Relaxed structures: Ag8In2Sb

In Ag8In2Sb, every Ag atom was replaced by Ni, Cu or Au. Each began in the structure of Ag8In2Sb, and the atoms and the lattice relaxed within its symmetry.

Ag8In2Sb (C2/m), unstable to distortion according to a learned potential, relaxed in PBEsol (VASP):
{"group": "C2/m", "cell": {"a": 7.607, "b": 14.213, "c": 5.023, "beta": 129.11}, "sites": [["Ag", "4g", 0, 0.1985, 0], ["Ag", "4i", 0.0537, 0.5, 0.7988], ["Ag", "8j", 0.2338, 0.1345, 0.7019], ["In", "4h", 0, 0.3144, 0.5], ["Sb", "2a", 0, 0, 0]]}

Au8In2Sb (C2/m), relaxed in PBEsol (VASP):
{"group": "C2/m", "cell": {"a": 8.004, "b": 13.027, "c": 5.464, "beta": 131.49}, "sites": [["Au", "4g", 0, 0.2232, 0], ["Au", "4i", 0.0888, 0.5, 0.354], ["Au", "8j", 0.211, 0.1137, 0.8166], ["In", "4h", 0, 0.3057, 0.5], ["Sb", "2a", 0, 0, 0]]}

Cu8In2Sb (C2/m), held on the lattice of Ag8In2Sb, relaxed in PBEsol (VASP):
{"group": "C2/m", "cell": {"a": 7.606, "b": 14.216, "c": 5.024, "beta": 129.13}, "sites": [["Cu", "4g", 0, 0.1917, 0], ["Cu", "4i", 0.0661, 0.5, 0.8247], ["Cu", "8j", 0.217, 0.1006, 0.609], ["In", "4h", 0, 0.2922, 0.5], ["Sb", "2a", 0, 0, 0]]}
